Orthorhombic MnFe2NiB2 from first principles

This crystal was modelled from MnFe2CoB2 (Cmm2; itself made from Fe2B by substitution) by replacing Co by Ni.

Structure relaxed by PBEsol in the program VASP. Relaxed separately: the machine-learned potential SevenNet-l3i5.

Computing times, on virtual CPUs of a shared server
Method | k-points | One run
PBEsol (VASP) | 9×9×5 | 3.4 min on 12 CPUs
SevenNet-l3i5 | n/a | 1.6 s on 1 CPU
One run is the wall time to compute the 12-atom cell from scratch, at fixed geometry with those k-points, plus any analysis of its bands, orbitals and charges, which differs between methods.

The density of states is a broadened average over interpolated bands, and can be 20% or more from the value at the Fermi level itself. The formation energy's elemental references include antiferromagnetic fcc Mn. Bulk MnFe2NiB2 was computed with parallel spins. At its relaxed geometry under PBEsol, one antiparallel start ends about 50 meV per magnetic atom higher, and no other order was tried.

Property | PBEsol | SevenNet-l3i5
Formation energy (eV/atom) | −0.363 | −0.324
Spin moment per atom (μB) | 0.71 | n/a
Volume per atom (Å³) | 8.59 | 9.10
Bulk modulus (GPa) | n/a | 242
Density of states within 0.4 eV of E_F (states/eV per atom) | 0.87 | n/a

It has no band gap in PBEsol, and the states at the Fermi level are mainly Fe d and Mn d.

At 0 K, SevenNet-l3i5 finds no imaginary vibration in a supercell of 48 atoms.

The crystal is orthorhombic (Cmm2). Its primitive cell in POSCAR format:
MnFe2NiB2
1.0
2.0607 -3.5751 0
2.0607 3.5751 0
0 0 6.9951
B Mn Fe Ni
4 2 4 2
Direct
0 0.5 0.0002
0.5 0 0.0002
0.5 0 0.499
0 0.5 0.499
0 0 0.0856
0.5 0.5 0.9137
0.1652 0.8348 0.7494
0.5 0.5 0.5863
0.8348 0.1652 0.7494
0 0 0.4162
0.3345 0.6655 0.2504
0.6655 0.3345 0.2504